Relaxed structures: TiMoC

In TiMoC, every C atom was replaced by N, Si or Ge. Each began in the structure of TiMoC, and the atoms and the lattice relaxed within its symmetry.

TiMoN (P3m1), relaxed in PBE (GPAW):
{"group": "P3m1", "cell": {"a": 3.02, "c": 4.673}, "sites": [["Mo", "1c", "2/3", "1/3", 0.7485], ["N", "1a", 0, 0, 0.0059], ["Ti", "1b", "1/3", "2/3", 0.2456]]}

TiMoSi (P3m1), unstable to distortion according to a learned potential, relaxed in PBE (GPAW):
{"group": "P3m1", "cell": {"a": 3.139, "c": 5.652}, "sites": [["Mo", "1c", "2/3", "1/3", 0.6825], ["Si", "1a", 0, 0, 0.9888], ["Ti", "1b", "1/3", "2/3", 0.3287]]}

TiMoSi (P3m1), unstable to distortion according to a learned potential, relaxed in r2SCAN (our DFT code):
{"group": "P3m1", "cell": {"a": 3.164, "c": 5.519}, "sites": [["Mo", "1c", "2/3", "1/3", 0.6871], ["Si", "1a", 0, 0, 0.9885], ["Ti", "1b", "1/3", "2/3", 0.3244]]}

TiMoGe (P3m1), unstable to distortion according to a learned potential, relaxed in PBE (GPAW):
{"group": "P3m1", "cell": {"a": 3.137, "c": 5.892}, "sites": [["Ge", "1a", 0, 0, 0.9907], ["Mo", "1c", "2/3", "1/3", 0.6709], ["Ti", "1b", "1/3", "2/3", 0.3385]]}

TiMoGe (P3m1), unstable to distortion according to a learned potential, relaxed in r2SCAN (our DFT code):
{"group": "P3m1", "cell": {"a": 3.154, "c": 5.758}, "sites": [["Ge", "1a", 0, 0, 0.9909], ["Mo", "1c", "2/3", "1/3", 0.6745], ["Ti", "1b", "1/3", "2/3", 0.3346]]}

TiMoN (P3m1), held on the lattice of TiMoC, relaxed in PBE (GPAW):
{"group": "P3m1", "cell": {"a": 3.017, "c": 4.816}, "sites": [["Mo", "1c", "2/3", "1/3", 0.7499], ["N", "1a", 0, 0, 0.006], ["Ti", "1b", "1/3", "2/3", 0.2441]]}

TiMoN (P3m1), held on the lattice of TiMoC, relaxed in r2SCAN (our DFT code):
{"group": "P3m1", "cell": {"a": 3.004, "c": 4.814}, "sites": [["Mo", "1c", "2/3", "1/3", 0.7474], ["N", "1a", 0, 0, 0.0081], ["Ti", "1b", "1/3", "2/3", 0.2446]]}
